Relaxed structures: TaRuAs

In TaRuAs, every As atom was replaced by P, Sb or Bi. Each began in the structure of TaRuAs, and the atoms and the lattice relaxed within its symmetry.

TaRuAs (F-43m), relaxed in PBEsol (our DFT code):
{"group": "F-43m", "cell": {"a": 5.907}, "sites": [["As", "4b", 0, 0, 0.5], ["Ru", "4c", 0.25, 0.25, 0.25], ["Ta", "4a", 0, 0, 0]]}

TaRuAs (F-43m), relaxed in LDA (ABINIT):
{"group": "F-43m", "cell": {"a": 5.864}, "sites": [["As", "4b", 0, 0, 0.5], ["Ru", "4c", 0.25, 0.25, 0.25], ["Ta", "4a", 0, 0, 0]]}

TaRuAs (F-43m), relaxed in SCAN+rVV10 (VASP):
{"group": "F-43m", "cell": {"a": 5.893}, "sites": [["As", "4b", 0, 0, 0.5], ["Ru", "4c", 0.25, 0.25, 0.25], ["Ta", "4a", 0, 0, 0]]}

TaRuAs (F-43m), relaxed in r2SCAN+rVV10 (VASP):
{"group": "F-43m", "cell": {"a": 5.929}, "sites": [["As", "4b", 0, 0, 0.5], ["Ru", "4c", 0.25, 0.25, 0.25], ["Ta", "4a", 0, 0, 0]]}

TaRuP (F-43m), relaxed in PBEsol (our DFT code):
{"group": "F-43m", "cell": {"a": 5.793}, "sites": [["P", "4b", 0, 0, 0.5], ["Ru", "4c", 0.25, 0.25, 0.25], ["Ta", "4a", 0, 0, 0]]}

TaRuP (F-43m), relaxed in LDA (ABINIT):
{"group": "F-43m", "cell": {"a": 5.753}, "sites": [["P", "4b", 0, 0, 0.5], ["Ru", "4c", 0.25, 0.25, 0.25], ["Ta", "4a", 0, 0, 0]]}

TaRuP (F-43m), relaxed in SCAN+rVV10 (VASP):
{"group": "F-43m", "cell": {"a": 5.791}, "sites": [["P", "4b", 0, 0, 0.5], ["Ru", "4c", 0.25, 0.25, 0.25], ["Ta", "4a", 0, 0, 0]]}

TaRuP (F-43m), relaxed in r2SCAN+rVV10 (VASP):
{"group": "F-43m", "cell": {"a": 5.816}, "sites": [["P", "4b", 0, 0, 0.5], ["Ru", "4c", 0.25, 0.25, 0.25], ["Ta", "4a", 0, 0, 0]]}

TaRuSb (F-43m), relaxed in r2SCAN (our DFT code):
{"group": "F-43m", "cell": {"a": 6.154}, "sites": [["Ru", "4c", 0.25, 0.25, 0.25], ["Sb", "4b", 0, 0, 0.5], ["Ta", "4a", 0, 0, 0]]}

TaRuSb (F-43m), relaxed in LDA (ABINIT):
{"group": "F-43m", "cell": {"a": 6.08}, "sites": [["Ru", "4c", 0.25, 0.25, 0.25], ["Sb", "4b", 0, 0, 0.5], ["Ta", "4a", 0, 0, 0]]}

TaRuSb (F-43m), relaxed in SCAN+rVV10 (VASP):
{"group": "F-43m", "cell": {"a": 6.109}, "sites": [["Ru", "4c", 0.25, 0.25, 0.25], ["Sb", "4b", 0, 0, 0.5], ["Ta", "4a", 0, 0, 0]]}

TaRuSb (F-43m), relaxed in r2SCAN+rVV10 (VASP):
{"group": "F-43m", "cell": {"a": 6.146}, "sites": [["Ru", "4c", 0.25, 0.25, 0.25], ["Sb", "4b", 0, 0, 0.5], ["Ta", "4a", 0, 0, 0]]}

TaRuBi (F-43m), relaxed in PBEsol (our DFT code):
{"group": "F-43m", "cell": {"a": 6.232}, "sites": [["Bi", "4b", 0, 0, 0.5], ["Ru", "4c", 0.25, 0.25, 0.25], ["Ta", "4a", 0, 0, 0]]}

TaRuBi (F-43m), relaxed in LDA (ABINIT):
{"group": "F-43m", "cell": {"a": 6.191}, "sites": [["Bi", "4b", 0, 0, 0.5], ["Ru", "4c", 0.25, 0.25, 0.25], ["Ta", "4a", 0, 0, 0]]}

TaRuBi (F-43m), relaxed in SCAN+rVV10 (VASP):
{"group": "F-43m", "cell": {"a": 6.213}, "sites": [["Bi", "4b", 0, 0, 0.5], ["Ru", "4c", 0.25, 0.25, 0.25], ["Ta", "4a", 0, 0, 0]]}

TaRuBi (F-43m), relaxed in r2SCAN+rVV10 (VASP):
{"group": "F-43m", "cell": {"a": 6.257}, "sites": [["Bi", "4b", 0, 0, 0.5], ["Ru", "4c", 0.25, 0.25, 0.25], ["Ta", "4a", 0, 0, 0]]}

TaRuP (F-43m), held on the lattice of TaRuAs, relaxed in r2SCAN (our DFT code):
{"group": "F-43m", "cell": {"a": 5.934}, "sites": [["P", "4b", 0, 0, 0.5], ["Ru", "4c", 0.25, 0.25, 0.25], ["Ta", "4a", 0, 0, 0]]}

TaRuP (F-43m), held on the lattice of TaRuAs, relaxed in PBEsol (our DFT code):
{"group": "F-43m", "cell": {"a": 5.907}, "sites": [["P", "4b", 0, 0, 0.5], ["Ru", "4c", 0.25, 0.25, 0.25], ["Ta", "4a", 0, 0, 0]]}

TaRuP (F-43m), held on the lattice of TaRuAs, relaxed in LDA (ABINIT):
{"group": "F-43m", "cell": {"a": 5.864}, "sites": [["P", "4b", 0, 0, 0.5], ["Ru", "4c", 0.25, 0.25, 0.25], ["Ta", "4a", 0, 0, 0]]}

TaRuP (F-43m), held on the lattice of TaRuAs, relaxed in SCAN+rVV10 (VASP):
{"group": "F-43m", "cell": {"a": 5.893}, "sites": [["P", "4b", 0, 0, 0.5], ["Ru", "4c", 0.25, 0.25, 0.25], ["Ta", "4a", 0, 0, 0]]}

TaRuP (F-43m), held on the lattice of TaRuAs, relaxed in r2SCAN+rVV10 (VASP):
{"group": "F-43m", "cell": {"a": 5.929}, "sites": [["P", "4b", 0, 0, 0.5], ["Ru", "4c", 0.25, 0.25, 0.25], ["Ta", "4a", 0, 0, 0]]}
